Relaxed structures: Mn2Fe3Co2

The outermost plane of Co on both faces of a (110) film of Mn2Fe3Co2 was replaced by Ni, Pd or Pt. The film has 21 atoms in its cell. They relaxed, at the in-plane lattice that an earlier step gave it.

A (110) film of Mn2Fe3Co2, about 11 Å thick (on the ordered crystal's own axes), spin-polarized, relaxed in PBEsol:
21
Lattice="2.4089 0.0002 0 -0.8705 8.2471 0 0 0 23.8279" pbc="T T F"
Co 0.277 0.722 6.612
Mn 1.062 2.907 7.14
Fe -0.446 5.085 7.587
Fe 0.396 7.295 8.021
Fe 1.968 1.279 8.687
Mn 0.334 3.488 9.231
Co 1.15 5.758 9.722
Co -0.427 7.963 10.256
Mn 1.192 1.995 10.854
Fe 1.93 4.203 11.392
Fe 0.334 6.402 11.914
Fe 2.017 0.355 12.435
Mn 0.347 2.562 12.974
Co 1.095 4.841 13.572
Co -0.482 7.046 14.106
Mn 1.204 1.07 14.597
Fe 1.979 3.279 15.141
Fe 0.272 5.51 15.807
Fe 1.113 7.719 16.241
Mn 0.476 1.651 16.688
Co 1.262 3.835 17.215

A (110) film of Mn2Fe3Co2, about 11 Å thick (on the ordered crystal's own axes), with Ni for the outermost Co, spin-polarized, relaxed in PBEsol:
21
Lattice="2.4089 0.0002 0 -0.8705 8.2471 0 0 0 23.6026" pbc="T T F"
Ni 0.167 0.685 6.489
Mn 1.097 2.874 7.01
Fe -0.439 5.066 7.478
Fe 0.402 7.289 7.903
Fe 1.969 1.282 8.602
Mn 0.33 3.487 9.122
Co 1.142 5.759 9.603
Co -0.429 7.96 10.141
Mn 1.197 1.995 10.744
Fe 1.932 4.202 11.279
Fe 0.334 6.402 11.801
Fe 2.015 0.356 12.324
Mn 0.341 2.563 12.859
Co 1.096 4.844 13.461
Co -0.475 7.046 13.999
Mn 1.208 1.071 14.481
Fe 1.978 3.276 15.001
Fe 0.266 5.515 15.699
Fe 1.106 7.739 16.125
Mn 0.441 1.684 16.593
Ni 1.371 3.873 17.114

A (110) film of Mn2Fe3Co2, about 11 Å thick (on the ordered crystal's own axes), with Ni for the outermost Co, spin-polarized, relaxed in r2SCAN (doubtful):
21
Lattice="2.4089 0.0002 0 -0.8705 8.2471 0 0 0 23.6026" pbc="T T F"
Ni 0.002 0.491 6.192
Mn 1.055 2.734 6.447
Fe 1.739 5.171 7.185
Fe 0.265 7.284 7.773
Fe 2.014 1.227 8.354
Mn 0.331 3.563 8.844
Co 1.104 5.777 9.493
Co -0.512 7.93 10.078
Mn 1.16 1.914 10.643
Fe 1.857 4.246 11.217
Fe 0.334 6.402 11.801
Fe 2.09 0.312 12.385
Mn 0.378 2.644 12.959
Co 1.18 4.874 13.525
Co -0.436 7.028 14.109
Mn 1.207 0.994 14.759
Fe 1.933 3.331 15.248
Fe 0.402 5.52 15.83
Fe 1.338 7.634 16.418
Mn 0.483 1.823 17.155
Ni 1.537 4.066 17.411

A (110) film of Mn2Fe3Co2, about 11 Å thick (on the ordered crystal's own axes), with Pd for the outermost Co, spin-polarized, relaxed in PBEsol:
21
Lattice="2.4089 0.0002 0 -0.8705 8.2471 0 0 0 23.6026" pbc="T T F"
Pd -0.061 0.669 6.201
Mn 1.051 2.864 7.05
Fe -0.474 5.06 7.477
Fe 0.339 7.312 7.914
Fe 2.025 1.282 8.603
Mn 0.326 3.487 9.123
Co 1.127 5.762 9.598
Co -0.422 7.96 10.15
Mn 1.208 1.994 10.738
Fe 1.927 4.206 11.277
Fe 0.334 6.402 11.801
Fe 2.02 0.352 12.325
Mn 0.33 2.563 12.865
Co 1.09 4.844 13.453
Co -0.459 7.042 14.005
Mn 1.212 1.07 14.48
Fe 1.922 3.275 15
Fe 0.328 5.493 15.689
Fe 1.142 7.745 16.125
Mn 0.487 1.694 16.552
Pd 1.599 3.888 17.402

A (110) film of Mn2Fe3Co2, about 11 Å thick (on the ordered crystal's own axes), with Pd for the outermost Co, spin-polarized, relaxed in r2SCAN (doubtful):
21
Lattice="2.4089 0.0002 0 -0.8705 8.2471 0 0 0 23.6026" pbc="T T F"
Pd -0.043 0.451 5.921
Mn 1.088 2.781 6.467
Fe 1.744 5.176 7.201
Fe 0.268 7.297 7.761
Fe 2.058 1.221 8.358
Mn 0.324 3.56 8.844
Co 1.105 5.78 9.491
Co -0.503 7.929 10.071
Mn 1.17 1.913 10.64
Fe 1.852 4.249 11.215
Fe 0.334 6.402 11.801
Fe 2.095 0.308 12.387
Mn 0.368 2.644 12.963
Co 1.171 4.875 13.531
Co -0.437 7.025 14.111
Mn 1.214 0.998 14.759
Fe 1.89 3.337 15.244
Fe 0.4 5.508 15.842
Fe 1.332 7.628 16.402
Mn 0.45 1.777 17.136
Pd 1.581 4.106 17.682

A (110) film of Mn2Fe3Co2, about 11 Å thick (on the ordered crystal's own axes), with Pt for the outermost Co, spin-polarized, relaxed in PBEsol (doubtful):
21
Lattice="2.4089 0.0002 0 -0.8705 8.2471 0 0 0 23.6026" pbc="T T F"
Pt 2.298 0.685 6.212
Mn 1.016 2.84 7.055
Fe -0.445 5.051 7.492
Fe 0.345 7.29 7.849
Fe 2.087 1.289 8.613
Mn 0.275 3.522 9.148
Co 1.123 5.772 9.594
Co -0.384 7.939 10.121
Mn 1.213 1.992 10.734
Fe 1.896 4.209 11.308
Fe 0.334 6.402 11.801
Fe 2.051 0.349 12.294
Mn 0.325 2.566 12.869
Co 1.052 4.865 13.481
Co -0.455 7.033 14.009
Mn 1.263 1.036 14.455
Fe 1.86 3.268 14.99
Fe 0.323 5.515 15.754
Fe 1.112 7.754 16.11
Mn 0.523 1.717 16.548
Pt 1.649 3.873 17.39

A (110) film of Mn2Fe3Co2, about 11 Å thick (on the ordered crystal's own axes), with Pt for the outermost Co, spin-polarized, relaxed in r2SCAN (doubtful):
21
Lattice="2.4089 0.0002 0 -0.8705 8.2471 0 0 0 23.6026" pbc="T T F"
Pt 2.354 0.48 5.943
Mn 1.051 2.792 6.431
Fe 1.752 5.163 7.199
Fe 0.259 7.288 7.744
Fe 2.025 1.227 8.365
Mn 0.343 3.555 8.844
Co 1.106 5.781 9.484
Co -0.509 7.928 10.068
Mn 1.168 1.911 10.647
Fe 1.853 4.25 11.211
Fe 0.334 6.402 11.801
Fe 2.094 0.308 12.392
Mn 0.371 2.647 12.956
Co 1.177 4.877 13.535
Co -0.438 7.024 14.118
Mn 1.195 1.003 14.759
Fe 1.923 3.331 15.238
Fe 0.408 5.516 15.859
Fe 1.324 7.641 16.404
Mn 0.487 1.766 17.172
Pt 1.594 4.077 17.66
